Relaxed structures: Sn3Si4C3

One point defect at a time was put into Sn3Si4C3: C vacancy (site 3 of 3); Si vacancy (site 3 of 4); O interstitial. The perfect cell has 30 atoms. Its lattice was held, and the atoms relaxed.

Sn3Si4C3 (P1), relaxed in r2SCAN:
30
Lattice="-1.3478 3.2914 4.8933 1.3478 6.5827 -4.8933 -10.1318 -1.6457 -0.2876" pbc="T T T"
Si -5.737 3.292 -3.036
Si -5.737 6.583 -3.036
Sn -9.334 4.938 -2.88
Sn -3.084 3.282 -2.733
Sn -3.084 6.573 -2.733
Si -6.31 1.647 -1.516
C -1.126 3.292 -1.54
Si -6.31 4.938 -1.516
C -1.126 6.583 -1.54
C -8.123 1.646 -0.972
C -8.123 4.938 -0.972
Si -1.303 1.645 -0.539
Si -1.303 4.937 -0.539
Si -1.303 8.228 -0.539
Sn -3.952 1.651 -0.191
Sn -3.952 4.943 -0.191
Sn -3.952 8.234 -0.191
Si -8.506 0.001 0.005
Si -8.506 3.292 0.005
Si -8.506 6.583 0.005
C -10.284 0 0.664
C -10.284 3.292 0.664
C -10.284 6.583 0.664
Si -7.085 3.292 1.858
Sn -10.681 1.646 2.013
Sn -10.681 4.938 2.013
Sn -4.431 3.282 2.161
Si -7.658 1.647 3.377
C -2.474 3.292 3.354
C -9.471 1.646 3.922

Sn3Si4C3 (P1), relaxed in PBEsol:
30
Lattice="-1.3387 3.2772 4.8729 1.3387 6.5544 -4.8729 -10.1082 -1.6386 -0.2989" pbc="T T T"
Si -5.71 3.277 -3.053
Si -5.71 6.555 -3.053
Sn -9.315 4.917 -2.877
Sn -3.073 3.271 -2.712
Sn -3.073 6.548 -2.712
Si -6.294 1.639 -1.503
C -1.127 3.278 -1.535
Si -6.294 4.916 -1.503
C -1.127 6.555 -1.535
C -8.112 1.639 -0.985
C -8.112 4.917 -0.985
Si -1.304 1.638 -0.537
Si -1.304 4.916 -0.537
Si -1.304 8.193 -0.537
Sn -3.944 1.641 -0.191
Sn -3.944 4.918 -0.191
Sn -3.944 8.195 -0.191
Si -8.494 0.001 -0.015
Si -8.494 3.278 -0.015
Si -8.494 6.555 -0.015
C -10.264 0.001 0.652
C -10.264 3.278 0.652
C -10.264 6.555 0.652
Si -7.049 3.277 1.82
Sn -10.653 1.639 1.995
Sn -10.653 4.917 1.995
Sn -4.412 3.271 2.161
C -2.465 3.278 3.338
Si -7.632 1.639 3.37
C -9.451 1.639 3.887

Sn3Si4C3 (P1), relaxed in r2SCAN+D3(BJ)-ATM:
30
Lattice="-1.3433 3.2802 4.8762 1.3433 6.5604 -4.8762 -10.1028 -1.6401 -0.288" pbc="T T T"
Si -5.717 3.281 -3.03
Si -5.717 6.561 -3.03
Sn -9.308 4.921 -2.871
Sn -3.076 3.271 -2.722
Sn -3.076 6.551 -2.722
Si -6.289 1.641 -1.507
C -1.125 3.28 -1.537
Si -6.289 4.921 -1.507
C -1.125 6.561 -1.537
C -8.101 1.641 -0.971
C -8.101 4.921 -0.971
Si -1.302 1.64 -0.536
Si -1.302 4.92 -0.536
Si -1.302 8.2 -0.536
Sn -3.94 1.645 -0.188
Sn -3.94 4.926 -0.188
Sn -3.94 8.206 -0.188
Si -8.481 0.001 0.003
Si -8.481 3.281 0.003
Si -8.481 6.561 0.003
C -10.255 0 0.66
C -10.255 3.281 0.66
C -10.255 6.561 0.66
Si -7.06 3.281 1.846
Sn -10.651 1.641 2.005
Sn -10.651 4.921 2.005
Sn -4.42 3.271 2.154
C -2.469 3.28 3.339
Si -7.632 1.641 3.369
C -9.444 1.641 3.905

A neutral C vacancy (site 3 of 3) in Sn3Si4C3 (P1), 30-atom cell, relaxed in r2SCAN:
29
Lattice="-1.3478 3.2914 4.8933 1.3478 6.5827 -4.8933 -10.1318 -1.6457 -0.2876" pbc="T T T"
Si -5.765 6.573 -3.077
Si -5.745 3.337 -3.022
Sn -3.04 3.215 -2.789
Sn -3.166 6.55 -2.81
Sn 0.493 6.586 -2.325
C -1.11 3.182 -1.564
Si -6.303 1.651 -1.51
Si -6.341 4.986 -1.481
C -8.118 1.639 -0.975
C -8.117 4.956 -0.888
Si -1.134 4.827 -0.644
Si -1.17 8.342 -0.617
Si -1.311 1.637 -0.514
Sn -3.826 4.967 -0.329
Sn -3.866 8.15 -0.274
Sn -3.969 1.706 -0.138
Si -8.567 -0.025 0.015
Si -8.465 3.284 0.015
Si -8.551 6.612 0.05
C -10.344 -0.046 0.707
C -10.232 3.268 0.653
C -10.335 6.647 0.699
Si -7.067 3.256 1.902
Sn -10.679 1.636 2.011
Sn -10.674 4.935 1.977
Sn -4.407 3.416 2.129
C -2.485 3.39 3.328
Si -7.666 1.592 3.414
C -9.489 1.637 3.93

A neutral C vacancy (site 3 of 3) in Sn3Si4C3 (P1), 30-atom cell, relaxed in PBEsol:
29
Lattice="-1.3387 3.2772 4.8729 1.3387 6.5544 -4.8729 -10.1082 -1.6386 -0.2989" pbc="T T T"
Si -5.634 6.583 -3.122
Si -5.719 3.36 -3.035
Sn -3.033 3.178 -2.799
Sn -2.988 6.59 -2.589
Sn 0.541 6.561 -2.358
C -1.13 3.172 -1.575
Si -6.302 1.632 -1.545
Si -6.306 5.026 -1.481
C -8.117 1.629 -1.015
C -8.086 4.946 -0.911
Si -1.185 4.824 -0.665
Si -1.198 8.281 -0.617
Si -1.313 1.625 -0.516
Sn -3.875 4.852 -0.277
Sn -3.978 1.651 -0.162
Sn -3.915 8.241 -0.184
Si -8.53 -0.016 -0.002
Si -8.464 3.268 -0.032
Si -8.539 6.589 0.023
C -10.236 3.266 0.602
C -10.304 -0.042 0.689
C -10.314 6.608 0.674
Si -7.067 3.188 1.846
Sn -10.66 4.909 1.947
Sn -10.658 1.64 1.978
Sn -4.431 3.319 2.177
C -2.476 3.358 3.309
Si -7.651 1.554 3.428
C -9.481 1.632 3.887

A neutral C vacancy (site 3 of 3) in Sn3Si4C3 (P1), 30-atom cell, relaxed in r2SCAN+D3(BJ)-ATM:
29
Lattice="-1.3433 3.2802 4.8762 1.3433 6.5604 -4.8762 -10.1028 -1.6401 -0.288" pbc="T T T"
Si -5.734 6.554 -3.073
Si -5.726 3.331 -3.014
Sn -3.034 3.204 -2.783
Sn -3.137 6.537 -2.779
Sn 0.489 6.565 -2.318
C -1.112 3.171 -1.563
Si -6.285 1.643 -1.508
Si -6.317 4.976 -1.472
C -8.097 1.632 -0.977
C -8.093 4.941 -0.888
Si -1.136 4.815 -0.646
Si -1.169 8.308 -0.617
Si -1.31 1.63 -0.512
Sn -3.819 4.942 -0.318
Sn -3.857 8.137 -0.262
Sn -3.96 1.695 -0.142
Si -8.54 -0.025 0.014
Si -8.442 3.272 0.009
Si -8.527 6.591 0.048
C -10.205 3.258 0.645
C -10.314 -0.048 0.705
C -10.307 6.626 0.697
Si -7.047 3.239 1.888
Sn -10.649 1.632 2.001
Sn -10.646 4.918 1.967
Sn -4.4 3.394 2.127
C -2.479 3.376 3.312
Si -7.641 1.583 3.408
C -9.462 1.631 3.913

A neutral O interstitial in Sn3Si4C3 (P1), 30-atom cell, relaxed in r2SCAN:
31
Lattice="-1.3478 3.2914 4.8933 1.3478 6.5827 -4.8933 -10.1318 -1.6457 -0.2876" pbc="T T T"
Si -5.754 6.575 -3.057
Si -5.647 3.313 -2.982
Sn -9.31 4.97 -2.885
Sn -3.036 3.47 -2.759
Sn -3.107 6.698 -2.537
Si -6.32 1.689 -1.489
C -1.139 3.348 -1.532
Si -6.266 4.959 -1.483
C -1.071 6.651 -1.484
C -8.136 1.691 -0.958
C -8.084 4.98 -0.982
Si -1.321 1.679 -0.558
Si -1.299 5.001 -0.522
Si -1.128 8.273 -0.437
Sn -3.979 1.61 -0.168
Sn -4.371 8.443 -0.228
Sn -3.955 5.01 -0.064
Si -8.537 0.037 -0.006
Si -8.511 3.353 -0.001
Si -8.365 6.626 0.01
O -2.458 8.286 0.483
C -10.319 0.043 0.651
C -10.29 3.342 0.679
C -10.067 6.631 0.718
Si -7.074 3.411 1.812
Sn -10.729 1.686 1.99
Sn -10.676 5.004 2.009
Sn -4.418 3.217 2.2
Si -7.825 1.714 3.145
C -2.465 3.309 3.385
C -9.512 1.698 3.893

A neutral O interstitial in Sn3Si4C3 (P1), 30-atom cell, relaxed in PBEsol:
31
Lattice="-1.3387 3.2772 4.8729 1.3387 6.5544 -4.8729 -10.1082 -1.6386 -0.2989" pbc="T T T"
Si -5.715 6.506 -3.08
Si -5.614 3.264 -3.029
Sn -9.296 4.946 -2.894
Sn -3.015 3.392 -2.735
Sn -3.105 6.706 -2.491
C -1.123 3.328 -1.527
Si -6.255 4.9 -1.477
C -1.07 6.62 -1.489
Si -6.307 1.7 -1.435
C -8.13 1.69 -0.959
C -8.081 4.95 -1.015
Si -1.307 1.675 -0.546
Si -1.298 4.975 -0.53
Si -1.138 8.231 -0.439
Sn -3.95 1.658 -0.16
Sn -4.424 8.442 -0.154
Sn -3.943 4.958 -0.102
Si -8.513 0.033 -0.027
Si -8.512 3.345 -0.018
Si -8.348 6.596 -0.033
O -2.473 8.221 0.494
C -10.284 0.041 0.644
C -10.278 3.329 0.667
C -10.044 6.601 0.695
Si -7.035 3.467 1.764
Sn -10.704 1.677 1.969
Sn -10.642 4.986 1.99
Sn -4.415 3.226 2.246
Si -7.785 1.718 3.08
C -2.457 3.296 3.377
C -9.474 1.694 3.842

A neutral O interstitial in Sn3Si4C3 (P1), 30-atom cell, relaxed in r2SCAN+D3(BJ)-ATM:
31
Lattice="-1.3433 3.2802 4.8762 1.3433 6.5604 -4.8762 -10.1028 -1.6401 -0.288" pbc="T T T"
Si -5.733 6.547 -3.052
Si -5.627 3.298 -2.98
Sn -9.286 4.953 -2.877
Sn -3.028 3.454 -2.745
Sn -3.1 6.675 -2.528
Si -6.301 1.686 -1.476
C -1.136 3.336 -1.527
Si -6.246 4.937 -1.475
C -1.071 6.629 -1.481
C -8.114 1.687 -0.955
C -8.063 4.962 -0.984
Si -1.319 1.674 -0.554
Si -1.298 4.984 -0.519
Si -1.126 8.245 -0.435
Sn -3.966 1.608 -0.165
Sn -4.362 8.41 -0.226
Sn -3.943 4.993 -0.065
Si -8.512 0.036 -0.009
Si -8.488 3.343 -0.003
Si -8.34 6.604 0.004
O -2.452 8.257 0.491
C -10.289 0.042 0.648
C -10.262 3.331 0.676
C -10.036 6.608 0.713
Si -7.049 3.408 1.8
Sn -10.7 1.68 1.981
Sn -10.645 4.989 2.002
Sn -4.406 3.209 2.196
Si -7.799 1.711 3.129
C -2.46 3.298 3.372
C -9.484 1.693 3.874
